Monoclinic CsRbH4P2O8 from first principles

This crystal was modelled from RbH2PO4 (P21/c) by relaxing it anew from a structure of space group P21/m, then replacing 50% of the Rb by Cs in an ordered pattern.

How was it computed?
The DFT code relaxed the cell in PBE, with the DFT code's soft PAW datasets, plane waves to 420 eV, Gaussian smearing of 0.02 eV. That geometry also served for the hybrid HSE06.

Computing times, on virtual CPUs of a shared Intel Xeon (Granite Rapids) server
Method | k-points | One run
PBE | 6×4×4 | 2.8 min on 1 CPU
r2SCAN+D4 | 6×4×4 | 2.1 min on 1 CPU
HSE06 | 3×3×2 | 4.2 min on 1 CPU
One run is the wall time to compute the 16-atom cell from scratch, at fixed geometry with those k-points, plus any analysis of its bands, orbitals and charges, which differs between methods.

A machine-learned potential finds that this structure, once disturbed, distorts and gains at least 6 meV per atom. The formation energy's elemental references include orthorhombic P.

Where are the atoms?
The crystal is monoclinic (Pm). Its primitive cell in fractional coordinates:
a, b, c = 4.957, 6.36, 7.856 Å; α, β, γ = 90°, 106.28°, 90°
H 0.8336 0.25 0.6505
H 0.1654 0.75 0.3487
H 0.5046 0.0016 0.0016
H 0.5046 0.4984 0.0016
O 0.0137 0.25 0.6128
O 0.9866 0.75 0.3878
O 0.531 0.25 0.67
O 0.4633 0.75 0.3217
O 0.3034 0.049 0.8797
O 0.7052 0.5476 0.1214
O 0.7052 0.9524 0.1214
O 0.3034 0.451 0.8797
P 0.3042 0.25 0.766
P 0.6982 0.75 0.2329
Cs 0.779 0.75 0.7351
Rb 0.1985 0.25 0.2692

What does the calculation predict?
Property | Method and value
Band gap (eV) | PBE gives 5.01, HSE06 gives 6.72
Formation energy (eV/atom) | PBE gives −1.824
Volume per atom (Å³) | PBE gives 14.86
Harmonic-mean electron mass (m_e) | PBE gives 0.501

In PBE the gap is indirect; the valence edge is mainly O p. r2SCAN+D4 in a DFT program disagrees on the volume per atom, giving 13.56 Å³.

What is known of its stability?
At 0 K, PBE finds it unstable, with imaginary vibration at the zone centre (down to 703i cm⁻¹).